Relaxed structures: VTaC2

Films of VTaC2 with (10-10) faces were cut to different thicknesses. Each has the bulk's composition, and bare surfaces. Indices refer to the conventional cell of the ordered crystal (R-3m). On the cubic axes of the simpler crystal in which V and Ta aren't told apart, (10-10) is of the type {211}. The in-plane lattice was held at the bulk's, and all atoms relaxed.

The (10-10) surface of VTaC2 (R-3m), 3.5 Å film, relaxed in LDA (VASP):
16
Lattice="14.675 0 0 0 3.0353 0 0 0 15.6239" pbc="T T F"
C 5.61 0 6.725
C 13.175 0 6.741
Ta 11.735 1.518 6.748
V 4.367 1.518 6.879
C 9.502 1.518 6.941
C 2.129 1.518 7.007
Ta 7.364 1.518 7.293
V 0.06 1.518 7.437
V 9.723 0 8.187
Ta 2.419 0 8.331
C 7.654 0 8.617
C 0.282 0 8.683
V 5.417 0 8.745
Ta 12.724 0 8.876
C 4.173 1.518 8.898
C 11.283 1.518 8.883

The (10-10) surface of VTaC2 (R-3m), 4.4 Å film, relaxed in LDA (VASP):
20
Lattice="14.675 0 0 0 3.0353 0 0 0 16.4985" pbc="T T F"
V 5.33 1.518 6.221
C 0.818 1.518 6.421
Ta 2.122 0 6.832
C 6.349 0 6.962
C 9.693 1.518 6.985
Ta 11.834 1.518 7.225
C 3.727 1.518 7.302
C 13.246 0 7.679
V 9.807 0 8.151
V 0 1.518 8.249
Ta 7.338 1.518 8.249
V 4.868 0 8.348
C 1.429 0 8.819
C 10.948 1.518 9.196
Ta 2.841 1.518 9.274
C 8.326 0 9.537
C 4.982 1.518 9.513
Ta 12.553 0 9.666
C 13.857 1.518 10.078
V 9.345 1.518 10.277

The (10-10) surface of VTaC2 (R-3m), 5.2 Å film, relaxed in LDA (VASP):
24
Lattice="14.675 0 0 0 3.0353 0 0 0 17.3731" pbc="T T F"
C 8.929 1.518 6.587
C 1.067 1.518 6.676
V 4.817 1.518 6.736
Ta 12.222 1.518 6.821
C 5.958 0 7.158
Ta 2.263 0 7.353
V 9.726 0 7.436
C 13.421 0 7.489
Ta 7.333 1.518 7.914
C 3.681 1.518 8.233
V 14.653 1.518 8.228
C 10.995 1.518 8.384
C 8.571 0 8.989
C 1.21 0 9.141
V 4.914 0 9.145
Ta 12.233 0 9.459
C 6.146 1.518 9.885
V 9.84 1.518 9.937
Ta 2.628 1.518 10.02
C 13.608 1.518 10.216
V 0.074 0 10.638
Ta 7.345 0 10.552
C 3.824 0 10.697
C 10.638 0 10.786
